Relaxed structures: Ga2Al3P4As

In Ga2Al3P4As, every Ga atom was replaced by B or In. Each began in the structure of Ga2Al3P4As, and the atoms and the lattice relaxed within its symmetry.

Ga2Al3P4As (R3m), relaxed in r2SCAN (our DFT code):
{"group": "R3m", "cell": {"a": 3.896, "c": 47.699}, "sites": [["Al", "3a", 0, 0, 0.0008], ["Al", "3a", 0, 0, 0.6014], ["Al", "3a", 0, 0, 0.7992], ["As", "3a", 0, 0, 0.2498], ["Ga", "3a", 0, 0, 0.1985], ["Ga", "3a", 0, 0, 0.4001], ["P", "3a", 0, 0, 0.0504], ["P", "3a", 0, 0, 0.4497], ["P", "3a", 0, 0, 0.6511], ["P", "3a", 0, 0, 0.8489]]}

Ga2Al3P4As (R3m), relaxed in LDA (SIESTA):
{"group": "R3m", "cell": {"a": 3.876, "c": 47.446}, "sites": [["Al", "3a", 0, 0, 0.0008], ["Al", "3a", 0, 0, 0.6015], ["Al", "3a", 0, 0, 0.7992], ["As", "3a", 0, 0, 0.2498], ["Ga", "3a", 0, 0, 0.1984], ["Ga", "3a", 0, 0, 0.4001], ["P", "3a", 0, 0, 0.0505], ["P", "3a", 0, 0, 0.4498], ["P", "3a", 0, 0, 0.6512], ["P", "3a", 0, 0, 0.8488]]}

B2Al3P4As (R3m), relaxed in PBEsol (our DFT code):
{"group": "R3m", "cell": {"a": 3.613, "c": 45.72}, "sites": [["Al", "3a", 0, 0, 0.0043], ["Al", "3a", 0, 0, 0.5992], ["Al", "3a", 0, 0, 0.7997], ["As", "3a", 0, 0, 0.2429], ["B", "3a", 0, 0, 0.1977], ["B", "3a", 0, 0, 0.4026], ["P", "3a", 0, 0, 0.0562], ["P", "3a", 0, 0, 0.4456], ["P", "3a", 0, 0, 0.6504], ["P", "3a", 0, 0, 0.8515]]}

In2Al3P4As (R3m), relaxed in r2SCAN (our DFT code):
{"group": "R3m", "cell": {"a": 4.021, "c": 49.285}, "sites": [["Al", "3a", 0, 0, 0.6029], ["Al", "3a", 0, 0, 0.7993], ["Al", "3a", 0, 0, 0.9991], ["As", "3a", 0, 0, 0.2531], ["In", "3a", 0, 0, 0.1997], ["In", "3a", 0, 0, 0.3995], ["P", "3a", 0, 0, 0.0469], ["P", "3a", 0, 0, 0.4514], ["P", "3a", 0, 0, 0.6511], ["P", "3a", 0, 0, 0.8471]]}

In2Al3P4As (R3m), relaxed in LDA (SIESTA):
{"group": "R3m", "cell": {"a": 3.998, "c": 48.928}, "sites": [["Al", "3a", 0, 0, 0.6028], ["Al", "3a", 0, 0, 0.7991], ["Al", "3a", 0, 0, 0.9991], ["As", "3a", 0, 0, 0.253], ["In", "3a", 0, 0, 0.1996], ["In", "3a", 0, 0, 0.3996], ["P", "3a", 0, 0, 0.0471], ["P", "3a", 0, 0, 0.4514], ["P", "3a", 0, 0, 0.6512], ["P", "3a", 0, 0, 0.8471]]}

In2Al3P4As (R3m), held on the lattice of Ga2Al3P4As, relaxed in r2SCAN (our DFT code):
{"group": "R3m", "cell": {"a": 3.896, "c": 47.699}, "sites": [["Al", "3a", 0, 0, 0.0012], ["Al", "3a", 0, 0, 0.201], ["Al", "3a", 0, 0, 0.3972], ["As", "3a", 0, 0, 0.7468], ["In", "3a", 0, 0, 0.6002], ["In", "3a", 0, 0, 0.8001], ["P", "3a", 0, 0, 0.153], ["P", "3a", 0, 0, 0.3488], ["P", "3a", 0, 0, 0.5484], ["P", "3a", 0, 0, 0.9533]]}

In2Al3P4As (R3m), held on the lattice of Ga2Al3P4As, relaxed in PBEsol (our DFT code):
{"group": "R3m", "cell": {"a": 3.889, "c": 47.621}, "sites": [["Al", "3a", 0, 0, 0.6029], ["Al", "3a", 0, 0, 0.7989], ["Al", "3a", 0, 0, 0.9988], ["As", "3a", 0, 0, 0.2531], ["In", "3a", 0, 0, 0.1998], ["In", "3a", 0, 0, 0.3998], ["P", "3a", 0, 0, 0.0468], ["P", "3a", 0, 0, 0.4516], ["P", "3a", 0, 0, 0.6513], ["P", "3a", 0, 0, 0.8469]]}
